Relaxed structures: ZrNb4Mn5

Films of ZrNb4Mn5 with (101) faces were cut to different thicknesses. Each has the bulk's composition, and bare surfaces. Indices refer to the conventional cell of the ordered crystal (P4/mmm). On the cubic axes of the simpler crystal in which Zr and Nb aren't told apart, (101) is of the type {510}. The in-plane lattice was held at the bulk's, and all atoms relaxed.

The (101) surface of ZrNb4Mn5 (P4/mmm), 6.0 Å film, spin-polarized, relaxed in PBEsol:
20
Lattice="15.5895 0 0 0 3.0454 0 0 0 18.3822" pbc="T T F"
Mn 1.445 1.523 6.213
Mn 4.297 1.523 6.682
Nb 8.888 0 6.827
Nb 11.904 0 7.438
Zr 14.993 0 7.596
Mn 7.391 1.523 7.855
Nb 2.475 0 8.076
Mn 10.152 1.523 8.5
Nb 5.461 0 8.619
Mn 13.091 1.523 8.998
Mn 0.713 1.523 9.384
Nb 8.344 0 9.763
Mn 3.653 1.523 9.882
Nb 11.33 0 10.306
Mn 6.414 1.523 10.527
Zr 14.401 0 10.786
Nb 1.901 0 10.944
Nb 4.917 0 11.555
Mn 9.508 1.523 11.7
Mn 12.36 1.523 12.169

The (101) surface of ZrNb4Mn5 (P4/mmm), 9.0 Å film, spin-polarized, relaxed in PBEsol:
30
Lattice="15.5895 0 0 0 3.0454 0 0 0 21.3689" pbc="T T F"
Mn 1.528 1.523 6.347
Nb 8.841 0 6.717
Mn 4.366 1.523 6.907
Nb 11.87 0 7.316
Zr 15.01 0 7.54
Mn 7.38 1.523 7.809
Nb 2.499 0 8.227
Mn 10.169 1.523 8.406
Nb 5.523 0 8.794
Mn 13.081 1.523 8.849
Mn 0.699 1.523 9.364
Nb 8.43 0 9.633
Mn 3.664 1.523 9.961
Nb 11.386 0 10.22
Zr 14.4 0 10.684
Mn 6.605 1.523 10.684
Nb 1.823 0 11.149
Mn 9.546 1.523 11.408
Nb 4.78 0 11.736
Mn 12.511 1.523 12.004
Mn 0.129 1.523 12.52
Nb 7.687 0 12.575
Mn 3.041 1.523 12.963
Nb 10.711 0 13.142
Mn 5.829 1.523 13.56
Zr 13.789 0 13.829
Nb 1.34 0 14.053
Mn 8.844 1.523 14.462
Nb 4.369 0 14.652
Mn 11.682 1.523 15.022

The (101) surface of ZrNb4Mn5 (P4/mmm), 11.9 Å film, spin-polarized, relaxed in PBEsol:
40
Lattice="15.5895 0 0 0 3.0454 0 0 0 24.3557" pbc="T T F"
Mn 1.579 1.523 6.362
Nb 8.805 0 6.711
Mn 4.389 1.523 6.941
Nb 11.886 0 7.291
Zr 15.055 0 7.495
Mn 7.353 1.523 7.813
Nb 2.514 0 8.266
Mn 10.158 1.523 8.365
Mn 13.071 1.523 8.787
Nb 5.511 0 8.852
Mn 0.722 1.523 9.359
Nb 8.426 0 9.62
Mn 3.681 1.523 10.03
Nb 11.373 0 10.197
Zr 14.408 0 10.621
Mn 6.606 1.523 10.714
Nb 1.834 0 11.203
Mn 9.573 1.523 11.383
Nb 4.825 0 11.811
Mn 12.509 1.523 11.915
Mn 0.106 1.523 12.44
Nb 7.79 0 12.545
Mn 3.042 1.523 12.973
Nb 10.781 0 13.152
Mn 6.009 1.523 13.641
Zr 13.797 0 13.735
Nb 1.242 0 14.159
Mn 8.934 1.523 14.325
Nb 4.189 0 14.736
Mn 11.893 1.523 14.996
Nb 7.104 0 15.504
Mn 15.133 1.523 15.569
Mn 2.457 1.523 15.991
Nb 10.101 0 16.09
Mn 5.262 1.523 16.542
Zr 13.149 0 16.861
Nb 0.729 0 17.065
Mn 8.226 1.523 17.415
Nb 3.81 0 17.645
Mn 11.036 1.523 17.993
